Relaxed structures: Ag3Ga2

The outermost plane of Ga on both faces of a (0001) film of Ag3Ga2 was replaced by Al, In or Sn. The film has 30 atoms in its cell. They relaxed, at the in-plane lattice that an earlier step gave it.

A (0001) film of Ag3Ga2, about 11 Å thick, relaxed in PBEsol:
30
Lattice="7.4309 0 0 -3.7155 6.4353 0 0 0 21.9162" pbc="T T F"
Ga 0.835 2.217 6.647
Ga -2.213 4.604 6.647
Ga 1.378 6.05 6.647
Ag 0 0 7.391
Ag 2.824 0.665 7.359
Ag 5.443 2.113 7.359
Ag 2.879 3.657 7.359
Ag 0 4.29 7.798
Ag 5.79 0.247 9.73
Ag 1.034 1.298 9.73
Ag 3.715 2.145 9.72
Ag 4.322 4.891 9.73
Ga -1.101 2.965 9.845
Ga 1.699 3.999 9.845
Ga -0.597 5.907 9.845
Ga 4.313 0.528 12.071
Ga 2.017 2.436 12.071
Ga 4.817 3.471 12.071
Ag -0.607 1.545 12.186
Ag 0 4.29 12.196
Ag 2.681 5.138 12.186
Ag -2.074 6.188 12.186
Ag 3.715 2.145 14.118
Ag 0 0 14.525
Ag 0.836 2.778 14.557
Ag -1.728 4.322 14.557
Ag 0.891 5.771 14.557
Ga 2.337 0.385 15.269
Ga 5.929 1.831 15.269
Ga 2.881 4.219 15.269

A (0001) film of Ag3Ga2, about 11 Å thick, relaxed in r2SCAN:
30
Lattice="7.4309 0 0 -3.7155 6.4353 0 0 0 21.9162" pbc="T T F"
Ga 0.829 2.226 6.527
Ga -2.202 4.604 6.527
Ga 1.373 6.041 6.527
Ag 0 0 7.31
Ag 2.823 0.662 7.292
Ag 5.447 2.114 7.292
Ag 2.877 3.66 7.292
Ag 0 4.29 7.739
Ag 5.796 0.243 9.702
Ag 1.028 1.295 9.702
Ag 3.715 2.145 9.67
Ag 4.323 4.898 9.702
Ga -1.096 2.991 9.841
Ga 1.673 3.991 9.841
Ga -0.577 5.889 9.841
Ga 4.292 0.547 12.075
Ga 2.043 2.445 12.075
Ga 4.811 3.444 12.075
Ag -0.607 1.537 12.214
Ag 0 4.29 12.246
Ag 2.688 5.141 12.214
Ag -2.08 6.192 12.214
Ag 3.715 2.145 14.177
Ag 0 0 14.606
Ag 0.838 2.775 14.625
Ag -1.731 4.322 14.625
Ag 0.893 5.774 14.625
Ga 2.342 0.395 15.389
Ga 5.918 1.831 15.389
Ga 2.886 4.209 15.389

A (0001) film of Ag3Ga2, about 11 Å thick, with Al for the outermost Ga, relaxed in PBEsol (doubtful: the cells may differ in a second way, such as a distortion that only some of them made, so their differences needn't come from the stated change):
30
Lattice="7.4309 0 0 -3.7155 6.4353 0 0 0 21.6206" pbc="T T F"
Al 0.512 2.752 6.532
Al -1.588 4.616 6.532
Al 1.076 5.503 6.532
Ag 0 0 6.585
Ag 2.752 0.773 6.782
Ag 5.385 1.996 6.782
Ag 3.009 3.666 6.782
Ag 5.649 0.048 8.838
Ag 0.932 1.519 8.838
Ag 0 4.29 8.849
Ag 4.565 4.868 8.838
Ag 3.715 2.145 9.248
Ga -1.183 2.294 10.191
Ga 2.321 4.264 10.191
Ga -1.137 6.313 10.191
Ga 4.853 0.122 11.429
Ga 1.395 2.172 11.429
Ga 4.899 4.142 11.429
Ag 0 4.29 12.373
Ag -0.85 1.567 12.782
Ag 3.715 2.145 12.772
Ag 2.783 4.916 12.782
Ag -1.934 6.388 12.782
Ag 0.706 2.77 14.839
Ag -1.67 4.439 14.839
Ag 0.964 5.662 14.839
Ag 0 0 15.036
Al 2.64 0.933 15.088
Al 5.304 1.82 15.088
Al 3.203 3.683 15.088

A (0001) film of Ag3Ga2, about 11 Å thick, with Al for the outermost Ga, relaxed in r2SCAN (doubtful: the cells may differ in a second way, such as a distortion that only some of them made, so their differences needn't come from the stated change):
30
Lattice="7.4309 0 0 -3.7155 6.4353 0 0 0 21.6206" pbc="T T F"
Al 0.513 2.79 6.441
Al -1.555 4.596 6.441
Al 1.042 5.484 6.441
Ag 0 0 6.457
Ag 2.727 0.79 6.64
Ag 5.383 1.966 6.64
Ag 3.036 3.679 6.64
Ag 5.667 0.026 8.755
Ag 0.904 1.515 8.755
Ag 0 4.29 8.817
Ag 4.575 4.895 8.755
Ag 3.715 2.145 9.11
Ga -1.191 2.251 10.274
Ga 2.361 4.278 10.274
Ga -1.17 6.341 10.274
Ga 4.886 0.094 11.346
Ga 1.354 2.157 11.346
Ga 4.906 4.184 11.346
Ag 0 4.29 12.51
Ag 3.715 2.145 12.804
Ag -0.86 1.541 12.866
Ag 2.811 4.921 12.866
Ag -1.951 6.409 12.866
Ag 0.679 2.757 14.981
Ag -1.668 4.469 14.981
Ag 0.989 5.645 14.981
Ag 0 0 15.163
Al 2.673 0.951 15.18
Al 5.271 1.84 15.18
Al 3.202 3.645 15.18

A (0001) film of Ag3Ga2, about 11 Å thick, with In for the outermost Ga, relaxed in PBEsol:
30
Lattice="7.4309 0 0 -3.7155 6.4353 0 0 0 21.6206" pbc="T T F"
In 0.715 2.381 6.034
In -2.011 4.626 6.034
In 1.296 5.864 6.034
Ag 0 0 7.174
Ag 2.802 0.728 7.225
Ag 5.399 2.063 7.225
Ag 2.945 3.645 7.225
Ag 0 4.29 7.956
Ag 5.778 0.187 9.497
Ag 0.988 1.338 9.497
Ag 4.38 4.911 9.497
Ag 3.715 2.145 9.606
Ga -1.158 2.864 9.749
Ga 1.814 4.001 9.749
Ga -0.656 6.006 9.749
Ga 4.372 0.429 11.872
Ga 1.901 2.435 11.872
Ga 4.873 3.571 11.872
Ag 0 4.29 12.014
Ag -0.665 1.525 12.123
Ag 2.727 5.097 12.123
Ag -2.063 6.249 12.123
Ag 3.715 2.145 13.665
Ag 0 0 14.446
Ag 0.771 2.791 14.396
Ag -1.684 4.373 14.396
Ag 0.913 5.707 14.396
In 2.419 0.571 15.587
In 5.726 1.809 15.587
In 3.001 4.055 15.587

A (0001) film of Ag3Ga2, about 11 Å thick, with In for the outermost Ga, relaxed in r2SCAN (doubtful: this method may have relaxed the cell to another structure than the given one):
30
Lattice="7.4309 0 0 -3.7155 6.4353 0 0 0 21.6206" pbc="T T F"
In 0.568 2.671 6.065
In -1.687 4.608 6.065
In 1.119 5.592 6.065
Ag 0 0 6.491
Ag 2.711 0.85 6.68
Ag 5.339 1.923 6.68
Ag 3.096 3.663 6.68
Ag 0 4.29 8.651
Ag 5.667 0.03 8.825
Ag 0.908 1.513 8.825
Ag 4.571 4.892 8.825
Ag 3.715 2.145 9.114
Ga -1.187 2.348 10.166
Ga 2.276 4.234 10.166
Ga -1.089 6.289 10.166
Ga 4.804 0.146 11.455
Ga 1.44 2.201 11.455
Ga 4.902 4.088 11.455
Ag 0 4.29 12.506
Ag -0.856 1.543 12.796
Ag 2.807 4.922 12.796
Ag -1.951 6.405 12.796
Ag 3.715 2.145 12.97
Ag 0.62 2.773 14.941
Ag -1.624 4.512 14.941
Ag 1.004 5.586 14.941
Ag 0 0 15.13
In 2.597 0.843 15.556
In 5.402 1.827 15.556
In 3.147 3.765 15.556

A (0001) film of Ag3Ga2, about 11 Å thick, with Sn for the outermost Ga, relaxed in PBEsol (doubtful: the cells may differ in a second way, such as a distortion that only some of them made, so their differences needn't come from the stated change):
30
Lattice="7.4309 0 0 -3.7155 6.4353 0 0 0 21.6206" pbc="T T F"
Sn 0.47 2.596 5.924
Sn -1.702 4.73 5.924
Sn 1.232 5.544 5.924
Ag 0 0 6.527
Ag 3.096 0.556 7.446
Ag 5.402 2.403 7.446
Ag 2.649 3.476 7.446
Ag 0 4.29 8.55
Ag 5.677 0.003 8.75
Ag 0.88 1.517 8.75
Ag 4.589 4.915 8.75
Ag 3.715 2.145 9.776
Ga -1.088 2.304 10.22
Ga 2.265 4.341 10.22
Ga -1.176 6.226 10.22
Ga 4.892 0.209 11.401
Ga 1.451 2.094 11.401
Ga 4.804 4.132 11.401
Ag 0 4.29 11.845
Ag -0.874 1.52 12.871
Ag 2.836 4.918 12.871
Ag -1.962 6.432 12.871
Ag 3.715 2.145 13.071
Ag 1.066 2.959 14.174
Ag -1.686 4.032 14.174
Ag 0.62 5.879 14.174
Ag 0 0 15.094
Sn 2.483 0.891 15.697
Sn 5.418 1.705 15.697
Sn 3.245 3.839 15.697

A (0001) film of Ag3Ga2, about 11 Å thick, with Sn for the outermost Ga, relaxed in r2SCAN (doubtful: the cells may differ in a second way, such as a distortion that only some of them made, so their differences needn't come from the stated change):
30
Lattice="7.4309 0 0 -3.7155 6.4353 0 0 0 21.6206" pbc="T T F"
Sn 0.506 2.611 5.733
Sn -1.707 4.692 5.733
Sn 1.201 5.568 5.733
Ag 0 0 6.42
Ag 3.04 0.544 7.314
Ag 5.44 2.361 7.314
Ag 2.666 3.531 7.314
Ag 0 4.29 8.413
Ag 0.843 1.55 8.681
Ag -2.794 4.93 8.681
Ag 1.951 6.39 8.681
Ag 3.715 2.145 9.607
Ga -1.102 2.286 10.283
Ga 2.287 4.338 10.283
Ga -1.185 6.247 10.283
Ga 4.9 0.189 11.338
Ga 1.429 2.097 11.338
Ga 4.817 4.149 11.338
Ag 0 4.29 12.014
Ag 1.764 0.045 12.94
Ag 6.51 1.506 12.94
Ag 2.872 4.885 12.94
Ag 3.715 2.145 13.208
Ag 1.049 2.905 14.307
Ag -1.724 4.075 14.307
Ag 0.675 5.891 14.307
Ag 0 0 15.2
Sn 2.514 0.867 15.888
Sn 5.423 1.744 15.888
Sn 3.21 3.824 15.888
